Crystal record: Co5Al7 (Amm2)

This crystal was modelled from Ag5Al7 (Amm2) by replacing Ag by Co.

PBEsol: plane-wave DFT, gave the structure
HSE06: hybrid DFT, relaxed for itself
MACE-MPA-0: machine-learned potential, relaxed for itself

Computing times, on virtual CPUs of a shared AMD EPYC server
Method | k-points | One run
PBEsol | 8×6×6 | 2.6 min on 1 CPU
HSE12 | 8×6×6 | 3.2 min on 12 CPUs
HSE06 | 8×6×6 | 4.1 min on 12 CPUs
MACE-MPA-0 | n/a | under 1 s on 1 CPU
PBEsol+DMFT (w2dynamics) | 10×8×8 | not given
One run is the wall time to compute the 12-atom cell from scratch, at fixed geometry with those k-points, plus any analysis of its bands, orbitals and charges, which differs between methods. DMFT's k-points and times are for primitive cells, which can have fewer atoms, and one run covers its bands and all the iterations of its loop.

HSE06 tends to make a metal's bands too wide and its moments too large, so a GGA is often nearer to measurement. The density of states is a broadened average over interpolated bands, and can be 20% or more from the value at the Fermi level itself. The spins were started parallel, and another order may lie lower.

data_Co5Al7
_symmetry_space_group_name_H-M 'Amm2'
_symmetry_Int_Tables_number 38
_cell_length_a 3.588
_cell_length_b 5.329
_cell_length_c 15.68
_cell_angle_alpha 90
_cell_angle_beta 90
_cell_angle_gamma 90
loop_
_atom_site_label
_atom_site_fract_x
_atom_site_fract_y
_atom_site_fract_z
Al1 0 0 0.6545
Al2 0 0 0.3434
Al3 0 0 0.1477
Al4 0.5 0.2591 0.2532
Al5 0.5 0.2605 0.4367
Co1 0 0 0.998
Co2 0 0 0.8313
Co3 0 0 0.4974
Co4 0.5 0.2546 0.0934

At 0 K, MACE-MPA-0 finds no imaginary vibration in a supercell of 24 atoms.

Property | Method and value
Formation energy (eV/atom) | PBEsol gives −0.240, MACE-MPA-0 gives −0.254
Spin moment per atom (μB) | PBEsol gives 0.07, HSE06 gives 0.58
Volume per atom (Å³) | PBEsol gives 12.49, MACE-MPA-0 gives 12.79
Bulk modulus (GPa) | MACE-MPA-0 gives 135
Density of states within 0.4 eV of E_F (states/eV per atom) | PBEsol gives 0.82, HSE06 gives 0.27

It has no band gap in PBEsol, and the states at the Fermi level are mainly Co d. It has none in HSE12 or HSE06 either. The force field EAM disagrees on the volume per atom, giving 14.23 Å³. r2SCAN in a DFT program has no result, as it relaxes the crystal to another structure. Dynamical mean-field theory (PBEsol+DMFT in w2dynamics; U = 7.3 eV and J = 0.88 eV on Co d) describes the paramagnet at 600 K. Such results depend on U and J. The paramagnet is a Fermi liquid. It has a mass enhancement of 1.5 and no large unscreened d moment.